Relaxed structures: Ti2VB2

One point defect at a time was put into Ti2VB2: Ti-on-V antisite; He interstitial. The perfect cell has 30 atoms. Its lattice was held, and the atoms relaxed.

Ti2VB2 (P4/mbm), relaxed in PBEsol (GPAW):
{"group": "P4/mbm", "cell": {"a": 5.892, "c": 3.132}, "sites": [["B", "4h", 0.1074, 0.3926, 0.5], ["Ti", "4g", 0.182, 0.682, 0], ["V", "2b", 0, 0, 0.5]]}

A neutral Ti-on-V antisite in Ti2VB2 (P4/mbm), 30-atom cell, relaxed in r2SCAN (VASP):
{"group": "P4/m", "cell": {"a": 5.931, "c": 9.48}, "sites": [["B", "4j", 0.1069, 0.3951, 0], ["B", "8l", 0.1068, 0.3927, 0.3342], ["Ti", "1a", 0, 0, 0], ["Ti", "4k", 0.1824, 0.6823, 0.5], ["Ti", "8l", 0.184, 0.6788, 0.1691], ["V", "1c", 0.5, 0.5, 0], ["V", "2g", 0, 0, 0.334], ["V", "2h", 0.5, 0.5, 0.3325]]}

A neutral Ti-on-V antisite in Ti2VB2 (P4/mbm), 30-atom cell, relaxed in PBEsol (GPAW):
{"group": "P4/m", "cell": {"a": 5.892, "c": 9.397}, "sites": [["B", "4j", 0.1078, 0.3952, 0], ["B", "8l", 0.1071, 0.3923, 0.334], ["Ti", "1a", 0, 0, 0], ["Ti", "4k", 0.1823, 0.6819, 0.5], ["Ti", "8l", 0.1837, 0.679, 0.1687], ["V", "1c", 0.5, 0.5, 0], ["V", "2g", 0, 0, 0.3341], ["V", "2h", 0.5, 0.5, 0.3323]]}

A neutral He interstitial in Ti2VB2 (P4/mbm), 30-atom cell, relaxed in r2SCAN (VASP):
31
Lattice="5.931 0 0 0 5.931 0 0 0 9.4796" pbc="T T T"
V 3.001 2.926 1.457
B 3.632 0.629 1.571
B 0.667 2.321 1.582
B 5.314 3.595 1.58
B 2.349 5.299 1.564
V 0.025 5.924 1.586
Ti 1.901 1.028 3.16
Ti 4.914 1.858 3.16
He 2.852 3.443 3.16
Ti 1.033 4.059 3.16
Ti 4.108 4.911 3.16
B 3.632 0.629 4.749
B 0.667 2.321 4.738
B 5.314 3.595 4.74
V 0.025 5.924 4.734
B 2.349 5.299 4.756
V 3.001 2.926 4.863
Ti 1.913 1.074 6.327
Ti 4.879 1.873 6.326
Ti 1.108 4.036 6.325
Ti 4.074 4.841 6.327
B 3.628 0.619 7.9
B 0.663 2.324 7.9
V 2.993 2.953 7.9
B 5.326 3.591 7.9
B 2.36 5.283 7.9
V 0.036 5.917 7.9
Ti 1.913 1.074 9.473
Ti 4.879 1.873 9.473
Ti 1.108 4.036 9.475
Ti 4.074 4.841 9.473

A neutral He interstitial in Ti2VB2 (P4/mbm), 30-atom cell, relaxed in PBEsol (GPAW):
31
Lattice="5.8917 0 0 0 5.8917 0 0 0 9.3972" pbc="T T T"
V 2.982 2.904 1.441
B 2.331 5.26 1.549
B 3.611 0.625 1.556
B 0.664 2.304 1.567
B 5.276 3.574 1.563
V 0.026 5.885 1.571
Ti 1.891 1.025 3.132
Ti 4.879 1.851 3.132
He 2.831 3.43 3.132
Ti 1.028 4.03 3.132
Ti 4.079 4.879 3.132
B 3.611 0.625 4.709
B 0.664 2.304 4.698
B 5.276 3.574 4.701
B 2.331 5.26 4.715
V 0.026 5.885 4.694
V 2.982 2.904 4.824
Ti 1.901 1.065 6.273
Ti 4.849 1.862 6.272
Ti 1.099 4.007 6.27
Ti 4.045 4.81 6.272
B 3.607 0.617 7.831
B 0.661 2.306 7.831
V 2.973 2.931 7.831
B 5.288 3.569 7.831
B 2.342 5.244 7.831
V 0.035 5.878 7.831
Ti 1.901 1.065 9.389
Ti 4.849 1.862 9.39
Ti 1.099 4.007 9.392
Ti 4.045 4.81 9.39
